Relaxed structures: Ba2SnTe3

Biaxial strain was applied to Ba2SnTe3 in the (001) plane. Positive strain is tensile. Indices refer to the conventional cell of the ordered crystal (C2/c). The atoms and the rest of the lattice relaxed, so that the only stress is the imposed one.

Ba2SnTe3 (C2/c), relaxed in PBEsol (GPAW):
{"group": "C2/c", "cell": {"a": 15.124, "b": 6.865, "c": 9.528, "beta": 108.36}, "sites": [["Ba", "8f", 0.1694, 0.001, 0.0846], ["Sn", "4e", 0, 0.4733, 0.25], ["Te", "4e", 0, 0.04, 0.25], ["Te", "8f", 0.154, 0.4993, 0.5771]]}

Ba2SnTe3 (C2/c), relaxed in r2SCAN (VASP):
{"group": "C2/c", "cell": {"a": 15.346, "b": 6.987, "c": 9.697, "beta": 108.42}, "sites": [["Ba", "8f", 0.1691, 0.0011, 0.0845], ["Sn", "4e", 0, 0.4706, 0.25], ["Te", "4e", 0, 0.0473, 0.25], ["Te", "8f", 0.1554, 0.4993, 0.5778]]}

Ba2SnTe3 (C2/c), -1.5% biaxial strain in the (001) plane, relaxed in HSE06 (VASP):
{"group": "C2/c", "cell": {"a": 15.077, "b": 6.849, "c": 9.767, "beta": 108.56}, "sites": [["Ba", "8f", 0.1692, 0.0007, 0.5844], ["Sn", "4e", 0, 0.475, 0.75], ["Te", "4e", 0, 0.0428, 0.75], ["Te", "8f", 0.1548, 0.4995, 0.0774]]}

Ba2SnTe3 (C2/c), -1.5% biaxial strain in the (001) plane, relaxed in PBEsol (GPAW):
{"group": "C2/c", "cell": {"a": 14.898, "b": 6.762, "c": 9.641, "beta": 108.59}, "sites": [["Ba", "8f", 0.1697, 0.0009, 0.5847], ["Sn", "4e", 0, 0.475, 0.75], ["Te", "4e", 0, 0.0345, 0.75], ["Te", "8f", 0.1536, 0.4993, 0.0768]]}

Ba2SnTe3 (C2/c), -1.5% biaxial strain in the (001) plane, relaxed in r2SCAN (VASP):
{"group": "C2/c", "cell": {"a": 15.118, "b": 6.882, "c": 9.802, "beta": 108.58}, "sites": [["Ba", "8f", 0.1693, 0.0008, 0.5845], ["Sn", "4e", 0, 0.4724, 0.75], ["Te", "4e", 0, 0.0425, 0.75], ["Te", "8f", 0.155, 0.4995, 0.0776]]}

Ba2SnTe3 (C2/c), -0.75% biaxial strain in the (001) plane, relaxed in HSE06 (VASP):
{"group": "C2/c", "cell": {"a": 15.191, "b": 6.902, "c": 9.714, "beta": 108.47}, "sites": [["Ba", "8f", 0.1691, 0.0008, 0.5844], ["Sn", "4e", 0, 0.474, 0.75], ["Te", "4e", 0, 0.0453, 0.75], ["Te", "8f", 0.155, 0.4995, 0.0775]]}

Ba2SnTe3 (C2/c), -0.75% biaxial strain in the (001) plane, relaxed in PBEsol (GPAW):
{"group": "C2/c", "cell": {"a": 15.011, "b": 6.814, "c": 9.583, "beta": 108.47}, "sites": [["Ba", "8f", 0.1695, 0.0009, 0.5846], ["Sn", "4e", 0, 0.4741, 0.75], ["Te", "4e", 0, 0.0372, 0.75], ["Te", "8f", 0.1538, 0.4993, 0.0769]]}

Ba2SnTe3 (C2/c), -0.75% biaxial strain in the (001) plane, relaxed in r2SCAN (VASP):
{"group": "C2/c", "cell": {"a": 15.233, "b": 6.934, "c": 9.747, "beta": 108.49}, "sites": [["Ba", "8f", 0.1692, 0.0009, 0.5845], ["Sn", "4e", 0, 0.4714, 0.75], ["Te", "4e", 0, 0.0449, 0.75], ["Te", "8f", 0.1552, 0.4994, 0.0777]]}

Ba2SnTe3 (C2/c), +0.75% biaxial strain in the (001) plane, relaxed in HSE06 (VASP):
{"group": "C2/c", "cell": {"a": 15.421, "b": 7.006, "c": 9.615, "beta": 108.36}, "sites": [["Ba", "8f", 0.169, 0.0011, 0.0845], ["Sn", "4e", 0, 0.4717, 0.25], ["Te", "4e", 0, 0.05, 0.25], ["Te", "8f", 0.1554, 0.4994, 0.5778]]}

Ba2SnTe3 (C2/c), +0.75% biaxial strain in the (001) plane, relaxed in PBEsol (GPAW):
{"group": "C2/c", "cell": {"a": 15.238, "b": 6.917, "c": 9.475, "beta": 108.28}, "sites": [["Ba", "8f", 0.1693, 0.0011, 0.0846], ["Sn", "4e", 0, 0.4724, 0.25], ["Te", "4e", 0, 0.0427, 0.25], ["Te", "8f", 0.1542, 0.4992, 0.5772]]}

Ba2SnTe3 (C2/c), +0.75% biaxial strain in the (001) plane, relaxed in r2SCAN (VASP):
{"group": "C2/c", "cell": {"a": 15.463, "b": 7.039, "c": 9.646, "beta": 108.36}, "sites": [["Ba", "8f", 0.169, 0.0011, 0.0845], ["Sn", "4e", 0, 0.4698, 0.25], ["Te", "4e", 0, 0.0494, 0.25], ["Te", "8f", 0.1555, 0.4993, 0.5779]]}

Ba2SnTe3 (C2/c), +1.5% biaxial strain in the (001) plane, relaxed in HSE06 (VASP):
{"group": "C2/c", "cell": {"a": 15.536, "b": 7.058, "c": 9.57, "beta": 108.34}, "sites": [["Ba", "8f", 0.169, 0.0012, 0.0845], ["Sn", "4e", 0, 0.4706, 0.25], ["Te", "4e", 0, 0.0522, 0.25], ["Te", "8f", 0.1555, 0.4993, 0.5779]]}

Ba2SnTe3 (C2/c), +1.5% biaxial strain in the (001) plane, relaxed in PBEsol (GPAW):
{"group": "C2/c", "cell": {"a": 15.351, "b": 6.968, "c": 9.425, "beta": 108.21}, "sites": [["Ba", "8f", 0.1692, 0.0013, 0.0846], ["Sn", "4e", 0, 0.4715, 0.25], ["Te", "4e", 0, 0.0453, 0.25], ["Te", "8f", 0.1543, 0.4991, 0.5774]]}

Ba2SnTe3 (C2/c), +1.5% biaxial strain in the (001) plane, relaxed in r2SCAN (VASP):
{"group": "C2/c", "cell": {"a": 15.578, "b": 7.092, "c": 9.599, "beta": 108.33}, "sites": [["Ba", "8f", 0.169, 0.0013, 0.0845], ["Sn", "4e", 0, 0.4689, 0.25], ["Te", "4e", 0, 0.0515, 0.25], ["Te", "8f", 0.1557, 0.4992, 0.578]]}

Ba2SnTe3 (C2/c), +1.5% biaxial strain in the (001) plane, other dimensions held, relaxed in HSE06 (VASP):
{"group": "C2/c", "cell": {"a": 15.536, "b": 7.058, "c": 9.677, "beta": 108.66}, "sites": [["Ba", "8f", 0.169, 0.0013, 0.0846], ["Sn", "4e", 0, 0.4696, 0.25], ["Te", "4e", 0, 0.0515, 0.25], ["Te", "8f", 0.1556, 0.4992, 0.578]]}

Ba2SnTe3 (C2/c), +1.5% biaxial strain in the (001) plane, other dimensions held, relaxed in PBEsol (GPAW):
{"group": "C2/c", "cell": {"a": 15.351, "b": 6.968, "c": 9.542, "beta": 108.62}, "sites": [["Ba", "8f", 0.1692, 0.0014, 0.0847], ["Sn", "4e", 0, 0.4706, 0.25], ["Te", "4e", 0, 0.0447, 0.25], ["Te", "8f", 0.1544, 0.4991, 0.5774]]}

Ba2SnTe3 (C2/c), +1.5% biaxial strain in the (001) plane, other dimensions held, relaxed in r2SCAN (VASP):
{"group": "C2/c", "cell": {"a": 15.579, "b": 7.092, "c": 9.71, "beta": 108.67}, "sites": [["Ba", "8f", 0.169, 0.0014, 0.0846], ["Sn", "4e", 0, 0.4678, 0.25], ["Te", "4e", 0, 0.051, 0.25], ["Te", "8f", 0.1558, 0.4992, 0.578]]}
